Relaxed structures: RuCoSi4

In RuCoSi4, every Ru atom was replaced by Pd, Ir or Pt. Each began in the structure of RuCoSi4, and the atoms and the lattice relaxed within its symmetry.

PdCoSi4 (P4/mmm), relaxed in PBE (VASP):
{"group": "P4/mmm", "cell": {"a": 3.81, "c": 5.95}, "sites": [["Co", "1a", 0, 0, 0], ["Pd", "1d", 0.5, 0.5, 0.5], ["Si", "4i", 0, 0.5, 0.2252]]}

PtCoSi4 (P4/mmm), relaxed in PBE (VASP):
{"group": "P4/mmm", "cell": {"a": 3.85, "c": 5.855}, "sites": [["Co", "1a", 0, 0, 0], ["Pt", "1d", 0.5, 0.5, 0.5], ["Si", "4i", 0, 0.5, 0.226]]}
